Crystal record: Pb2Au3Sb3O8 (R32)

Pb2Au3Sb3O8 was built from Ba2Au3Bi3O8 (R32; itself made from SrPd3O4 by substitution) by replacing Bi by Sb, then replacing Ba by Pb.

Structure relaxed by PBE in the program VASP. Relaxed separately: the machine-learned potential SevenNet-0.

Computing times, on virtual CPUs of a shared server
Method | k-points | One run
PBE (VASP) | 5×5×5 | 3.9 min on 2 CPUs
TPSS (VASP) | 5×5×5 | 5.9 min on 2 CPUs
SevenNet-0 | n/a | under 1 s on 1 CPU
One run is the wall time to compute the 16-atom cell from scratch, at fixed geometry with those k-points, plus any analysis of its bands, orbitals and charges, which differs between methods.

A machine-learned potential finds that this structure, once disturbed, distorts and gains at least 190 meV per atom. The density of states is a broadened average over interpolated bands, and can be 20% or more from the value at the Fermi level itself. The k-mesh alone can make changes of about 3% in the density of states, so its trend here is hardly resolved.

The crystal is trigonal (R32). Its primitive cell in POSCAR format:
Pb2Au3Sb3O8
1.0
4.4662 2.5785 3.6965
-4.4662 2.5785 3.6965
0 -5.1571 3.6965
O Pb Au Sb
8 2 3 3
Direct
0 0 0
0 0.5002 0.4998
0.5002 0.4998 0
0.4998 0 0.5002
0.0044 0.5 0.9956
0.5 0.9956 0.0044
0.9956 0.0044 0.5
0.5 0.5 0.5
0.2705 0.2705 0.2705
0.7295 0.7295 0.7295
0.2473 0.7527 0.5
0.7527 0.5 0.2473
0.5 0.2473 0.7527
0.7501 0 0.2499
0.2499 0.7501 0
0 0.2499 0.7501

Method | Formation energy (eV/atom) | Volume per atom (Å³) | Density of states within 0.4 eV of E_F (states/eV per atom)
PBE | −0.554 | 15.96 | 0.38
SevenNet-0 | −0.576 | 16.34 | n/a

It has no band gap in PBE, and the states at the Fermi level are mainly O p and Au d. In GPAW, PBE gives a formation energy of −0.501 eV/atom.

At 0 K, SevenNet-0 finds it unstable, with imaginary vibration at the zone centre (down to 227i cm⁻¹).